Relaxed structures: TiNbSi2

In TiNbSi2, one Nb atom in 8 was replaced by Zr or Hf. All runs used one cell of 32 atoms, in which the atoms and the lattice relaxed.

Zr substituting for Nb in TiNbSi2 (Immm), 1 in 8, relaxed in PBE (VASP):
{"group": "Fmmm", "cell": {"a": 9.12, "b": 14.402, "c": 15.062}, "sites": [["Nb", "4b", 0, 0, 0.5], ["Nb", "8h", 0, 0.2483, 0.5], ["Nb", "16k", 0.25, 0.1251, 0.25], ["Si", "16j", 0.25, 0.25, 0.1235], ["Si", "16m", 0, 0.1244, 0.372], ["Si", "16m", 0, 0.1283, 0.1282], ["Si", "16n", 0.2363, 0, 0.3769], ["Ti", "8c", 0, 0.25, 0.25], ["Ti", "8i", 0, 0, 0.2468], ["Ti", "16o", 0.249, 0.1264, 0.5], ["Zr", "4a", 0, 0, 0]]}

Hf substituting for Nb in TiNbSi2 (Immm), 1 in 8, relaxed in PBE (VASP):
{"group": "Fmmm", "cell": {"a": 9.11, "b": 14.387, "c": 15.06}, "sites": [["Hf", "4a", 0, 0, 0], ["Nb", "4b", 0, 0, 0.5], ["Nb", "8h", 0, 0.2486, 0.5], ["Nb", "16k", 0.25, 0.125, 0.25], ["Si", "16j", 0.25, 0.25, 0.1234], ["Si", "16m", 0, 0.1245, 0.3722], ["Si", "16m", 0, 0.1275, 0.128], ["Si", "16n", 0.2388, 0, 0.3772], ["Ti", "8c", 0, 0.25, 0.25], ["Ti", "8i", 0, 0, 0.2476], ["Ti", "16o", 0.2493, 0.1262, 0.5]]}
